Relaxed structures: Sr2NiO4

In Sr2NiO4, every Sr atom was replaced by Ca or Ba. Each began in the structure of Sr2NiO4, and the atoms and the lattice relaxed within its symmetry.

Sr2NiO4 (Fd-3m), spin-polarized, unstable to distortion according to a learned potential, relaxed in r2SCAN (VASP):
{"group": "Fd-3m", "origin": 2, "cell": {"a": 9.502}, "sites": [["Ni", "8b", 0.125, 0.125, 0.625], ["O", "32e", 0.0126, 0.0126, 0.7374], ["Sr", "16c", 0, 0, 0]]}

Ba2NiO4 (Fd-3m), spin-polarized, unstable to distortion according to a learned potential, relaxed in r2SCAN (VASP):
{"group": "Fd-3m", "origin": 2, "cell": {"a": 9.928}, "sites": [["Ba", "16c", 0, 0, 0], ["Ni", "8b", 0.125, 0.125, 0.625], ["O", "32e", 0.0174, 0.0174, 0.7326]]}

Ca2NiO4 (Fd-3m), held on the lattice of Sr2NiO4, spin-polarized, relaxed in PBEsol (GPAW):
{"group": "Fd-3m", "origin": 2, "cell": {"a": 9.455}, "sites": [["Ca", "16c", 0, 0, 0], ["Ni", "8b", 0.125, 0.125, 0.625], ["O", "32e", 0.0082, 0.0082, 0.7418]]}

Ca2NiO4 (Fd-3m), held on the lattice of Sr2NiO4, spin-polarized, relaxed in r2SCAN (VASP):
{"group": "Fd-3m", "origin": 2, "cell": {"a": 9.502}, "sites": [["Ca", "16c", 0, 0, 0], ["Ni", "8b", 0.125, 0.125, 0.625], ["O", "32e", 0.0086, 0.0086, 0.7414]]}
